Relaxed structures: FeNiB2

In FeNiB2, one Ni atom in 6 was replaced by Co, Pd or Ag. All runs used one cell of 24 atoms, in which the atoms and the lattice relaxed.

Co substituting for Ni in FeNiB2 (Amm2), 1 in 6, spin-polarized, relaxed in PBEsol (VASP):
{"group": "Imm2", "cell": {"a": 6.004, "b": 8.52, "c": 7.25}, "sites": [["B", "2a", 0, 0, 0.6777], ["B", "2b", 0, 0.5, 0.1715], ["B", "4c", 0.2492, 0.5, 0.3215], ["B", "4d", 0, 0.1674, 0.1777], ["B", "4d", 0, 0.3353, 0.6783], ["B", "8e", 0.2485, 0.3349, 0.8219], ["Co", "2b", 0, 0.5, 0.8871], ["Fe", "4c", 0.2468, 0, 0.1087], ["Fe", "8e", 0.248, 0.1665, 0.61], ["Ni", "2a", 0, 0, 0.3933], ["Ni", "4d", 0, 0.1664, 0.8931], ["Ni", "4d", 0, 0.334, 0.392]]}

Pd substituting for Ni in FeNiB2 (Amm2), 1 in 6, spin-polarized, relaxed in PBEsol (VASP):
{"group": "Imm2", "cell": {"a": 6.017, "b": 8.676, "c": 7.331}, "sites": [["B", "2a", 0, 0, 0.689], ["B", "2b", 0, 0.5, 0.1777], ["B", "4c", 0.2475, 0.5, 0.3217], ["B", "4d", 0, 0.1706, 0.1726], ["B", "4d", 0, 0.333, 0.6759], ["B", "8e", 0.245, 0.3286, 0.8188], ["Fe", "4c", 0.2485, 0.5, 0.6064], ["Fe", "8e", 0.2439, 0.3318, 0.1103], ["Ni", "2b", 0, 0.5, 0.8915], ["Ni", "4d", 0, 0.1661, 0.8922], ["Ni", "4d", 0, 0.3342, 0.3942], ["Pd", "2a", 0, 0, 0.399]]}

Ag substituting for Ni in FeNiB2 (Amm2), 1 in 6, spin-polarized, relaxed in PBEsol (VASP):
{"group": "Imm2", "cell": {"a": 6.006, "b": 8.74, "c": 7.367}, "sites": [["Ag", "2a", 0, 0, 0.4058], ["B", "2a", 0, 0, 0.6991], ["B", "2b", 0, 0.5, 0.1775], ["B", "4c", 0.246, 0.5, 0.3224], ["B", "4d", 0, 0.173, 0.1715], ["B", "4d", 0, 0.3335, 0.6745], ["B", "8e", 0.2429, 0.3258, 0.8161], ["Fe", "4c", 0.2484, 0, 0.107], ["Fe", "8e", 0.2446, 0.3326, 0.1094], ["Ni", "2b", 0, 0.5, 0.8899], ["Ni", "4d", 0, 0.1673, 0.8935], ["Ni", "4d", 0, 0.3334, 0.3941]]}
